Relaxed structures: Pb4SSeTe2

The S and Te atoms of Pb4SSeTe2 were arranged in different patterns on the sites that they share. All patterns used one cell of 16 atoms with 6 of these sites, and the atoms and the lattice relaxed.

Pb4SSeTe2 (P4/mmm), relaxed in HSE06 (VASP):
{"group": "P4/mmm", "cell": {"a": 4.469, "c": 12.619}, "sites": [["Pb", "1a", 0, 0, 0], ["Pb", "1b", 0, 0, 0.5], ["Pb", "2h", 0.5, 0.5, 0.2435], ["S", "1c", 0.5, 0.5, 0], ["Se", "1d", 0.5, 0.5, 0.5], ["Te", "2g", 0, 0, 0.2496]]}

Pb4SSeTe2 (Imm2), unstable to distortion according to a learned potential, relaxed in PBEsol (VASP):
{"group": "Imm2", "cell": {"a": 6.249, "b": 6.261, "c": 24.888}, "sites": [["Pb", "2a", 0, 0, 0.2522], ["Pb", "2a", 0, 0, 0.5103], ["Pb", "2a", 0, 0, 0.7416], ["Pb", "2a", 0, 0, 0.9976], ["Pb", "2b", 0, 0.5, 0.1321], ["Pb", "2b", 0, 0.5, 0.3872], ["Pb", "2b", 0, 0.5, 0.6225], ["Pb", "2b", 0, 0.5, 0.868], ["S", "2a", 0, 0, 0.6244], ["S", "2b", 0, 0.5, 0.5019], ["Se", "2b", 0, 0.5, 0.2507], ["Se", "2b", 0, 0.5, 0.7441], ["Te", "2a", 0, 0, 0.1232], ["Te", "2a", 0, 0, 0.3781], ["Te", "2a", 0, 0, 0.8687], ["Te", "2b", 0, 0.5, 0.9975]]}

Pb4SSeTe2 (Imm2), unstable to distortion according to a learned potential, relaxed in r2SCAN (VASP):
{"group": "Imm2", "cell": {"a": 6.334, "b": 6.343, "c": 25.354}, "sites": [["Pb", "2a", 0, 0, 0.2521], ["Pb", "2a", 0, 0, 0.5119], ["Pb", "2a", 0, 0, 0.7424], ["Pb", "2a", 0, 0, 0.9982], ["Pb", "2b", 0, 0.5, 0.1324], ["Pb", "2b", 0, 0.5, 0.3905], ["Pb", "2b", 0, 0.5, 0.6254], ["Pb", "2b", 0, 0.5, 0.8699], ["S", "2a", 0, 0, 0.6238], ["S", "2b", 0, 0.5, 0.5013], ["Se", "2b", 0, 0.5, 0.247], ["Se", "2b", 0, 0.5, 0.7432], ["Te", "2a", 0, 0, 0.1219], ["Te", "2a", 0, 0, 0.376], ["Te", "2a", 0, 0, 0.8682], ["Te", "2b", 0, 0.5, 0.9957]]}

Pb4SSeTe2 (I4/mmm), unstable to distortion according to a learned potential, relaxed in PBEsol (VASP):
{"group": "I4/mmm", "cell": {"a": 6.263, "c": 24.803}, "sites": [["Pb", "2a", 0, 0, 0], ["Pb", "2b", 0, 0, 0.5], ["Pb", "4e", 0, 0, 0.2606], ["Pb", "8g", 0, 0.5, 0.1285], ["S", "4e", 0, 0, 0.3769], ["Se", "4d", 0, 0.5, 0.25], ["Te", "4c", 0, 0.5, 0], ["Te", "4e", 0, 0, 0.1294]]}

Pb4SSeTe2 (I4/mmm), unstable to distortion according to a learned potential, relaxed in r2SCAN (VASP):
{"group": "I4/mmm", "cell": {"a": 6.349, "c": 25.134}, "sites": [["Pb", "2a", 0, 0, 0], ["Pb", "2b", 0, 0, 0.5], ["Pb", "4e", 0, 0, 0.2607], ["Pb", "8g", 0, 0.5, 0.1287], ["S", "4e", 0, 0, 0.376], ["Se", "4d", 0, 0.5, 0.25], ["Te", "4c", 0, 0.5, 0], ["Te", "4e", 0, 0, 0.129]]}

Pb4SSeTe2 (P4mm), relaxed in HSE06 (VASP):
{"group": "P4mm", "cell": {"a": 4.475, "c": 12.57}, "sites": [["Pb", "1a", 0, 0, 0.5069], ["Pb", "1a", 0, 0, 0.978], ["Pb", "1b", 0.5, 0.5, 0.2583], ["Pb", "1b", 0.5, 0.5, 0.7432], ["S", "1a", 0, 0, 0.7502], ["Se", "1b", 0.5, 0.5, 0.5065], ["Te", "1a", 0, 0, 0.2545], ["Te", "1b", 0.5, 0.5, 0.0024]]}

Pb4SSeTe2 (P4mm), relaxed in r2SCAN (VASP):
{"group": "P4mm", "cell": {"a": 4.486, "c": 12.601}, "sites": [["Pb", "1a", 0, 0, 0.5074], ["Pb", "1a", 0, 0, 0.9778], ["Pb", "1b", 0.5, 0.5, 0.2578], ["Pb", "1b", 0.5, 0.5, 0.7427], ["S", "1a", 0, 0, 0.75], ["Se", "1b", 0.5, 0.5, 0.5069], ["Te", "1a", 0, 0, 0.2552], ["Te", "1b", 0.5, 0.5, 0.0022]]}
